Zn4S2SeTe (Aem2)

Zn4S2SeTe was built from Hg4S2SeTe (I-42m) by replacing Hg by Zn, then rearranging the S and Te atoms into a pattern of space group Aem2.

Method
Structure relaxed by HSE06 in the program VASP. Relaxed separately: r2SCAN (VASP) and the machine-learned potential PET-OMAD-S.

Computing times, on virtual CPUs of a shared Intel Xeon server
Method | k-points | One run
HSE06 (VASP) | 2×2×2 | 5.2 min on 16 CPUs
r2SCAN (VASP) | 4×4×4 | 3.4 min on 16 CPUs
mBJ (VASP) | 4×4×4 | 6.5 min on 4 CPUs
DD-r2SCANH (VASP) | 3×3×2 | 8.9 min on 16 CPUs
PET-OMAD-S | n/a | under 1 s on 1 CPU
One run is the wall time to compute the 16-atom cell from scratch, at fixed geometry with those k-points, plus any analysis of its bands, orbitals and charges, which differs between methods. One run of DD-r2SCANH (VASP) leaves out the run for its permittivity. Semilocal runs correct the energies, forces and stresses of HSE06 (VASP) for a coarse k-mesh, and a single run's time leaves them out.

Spin-orbit coupling is left out of the properties listed below, though the crystal holds Te. The formation energy's elemental references include the S8 molecule. The HSE06 k-mesh is coarse, which can put its gap about 0.1 eV off.

Structure
The crystal is orthorhombic, Aem2 (No. 39), with a = 8.043 Å, b = 8.027 Å, c = 11.288 Å. Its sites are S 4b (1/2, 0, 0.4999), 4c (0.735, 1/4, 0.2497); Te 4a (0, 0, 0.4995); Se 4c (0.261, 1/4, 0.2495); Zn 8d (0.729, 0.008, 0.3704), 4c (0.506, 1/4, 0.1153), 4c (0.011, 1/4, 0.6452).

Stability
At 0 K, PET-OMAD-S finds no imaginary vibration in a supercell of 64 atoms. In HSE06 another ordering, of space group C2, lies 3 meV/atom lower.

Properties
Property | HSE06 | r2SCAN | PET-OMAD-S
Band gap (eV) | 1.96 | 1.53 | n/a
Formation energy (eV/atom) | −0.809 | −0.811 | −0.654
Volume per atom (Å³) | 22.77 | 22.38 | 21.96
Bulk modulus (GPa) | n/a | n/a | 63
Harmonic-mean electron mass (m_e) | n/a | 0.155 | n/a

In HSE06 the gap is nearly direct in this ordered cell; the valence edge is mainly Te p. Local-orbital PBEsol in the program GPAW disagrees on the band gap, giving 0.89 eV. The force field Stillinger-Weber disagrees on the bulk modulus, giving 86 GPa.